Computed properties of Sc4Au4Cu3Ag (I4mm)

Sc4Au4Cu3Ag was built from ScAuAg (P4/mmm) by replacing 75% of the Ag by Cu in an ordered pattern.

Method
The geometry is from r2SCAN (500 eV cutoff) under symmetry constraints. Values from the hybrid HISS, PBEsol and the machine-learned potential PET-MAD-S 1.6 follow a separate relaxation.

Computing times, on virtual CPUs of a shared AMD EPYC server
Method | k-points | One run
r2SCAN | 7×7×7 | 2.1 min on 1 CPU
PBEsol | 7×7×7 | 1.7 min on 1 CPU
r2SCAN+SOC | 7×7×7 | 94 s on 4 CPUs
HISS | 7×7×7 | 57 s on 16 CPUs
PET-MAD-S 1.6 | n/a | under 1 s on 1 CPU
One run is the wall time to compute the 12-atom cell from scratch, at fixed geometry with those k-points, plus any analysis of its bands, orbitals and charges, which differs between methods.

HISS tends to make a metal's bands too wide and its moments too large, so a GGA is often nearer to measurement. HISS is a doubly range-separated hybrid on PBE, with exact exchange only at middle range. The density of states is a broadened average over interpolated bands, and can be 20% or more from the value at the Fermi level itself.

Properties
Property | r2SCAN | HISS | PBEsol | PET-MAD-S 1.6
Formation energy (eV/atom) | −0.589 | n/a | −0.576 | −0.569
Volume per atom (Å³) | 17.09 | 17.22 | 16.67 | 17.22
Bulk modulus (GPa) | n/a | n/a | 126 | 109
Density of states within 0.4 eV of E_F (states/eV per atom) | 0.34 | 0.27 | 0.36 | n/a
Shear modulus (GPa) | n/a | n/a | 49 | 42
Debye temperature from elasticity (K) | n/a | n/a | 281 | 263

It has no band gap in r2SCAN. It has none in HISS either.

Stability
At 0 K, r2SCAN finds no imaginary vibration at the zone centre. Its r2SCAN energy of mixing from ScAuAg and ScAuCu in the P4/mmm structure is +9 meV/atom.

Structure
Tetragonal, I4mm (No. 107), with a = 4.879 Å, c = 17.226 Å
Sc 2a (0, 0, 0.9972), 2a (0, 0, 0.5002), 4b (0, 1/2, 0.2521)
Ag 2a (0, 0, 0.1706)
Cu 2a (0, 0, 0.6711), 2a (0, 0, 0.3332), 2a (0, 0, 0.8291)
Au 4b (0, 1/2, 0.0850), 4b (0, 1/2, 0.4122)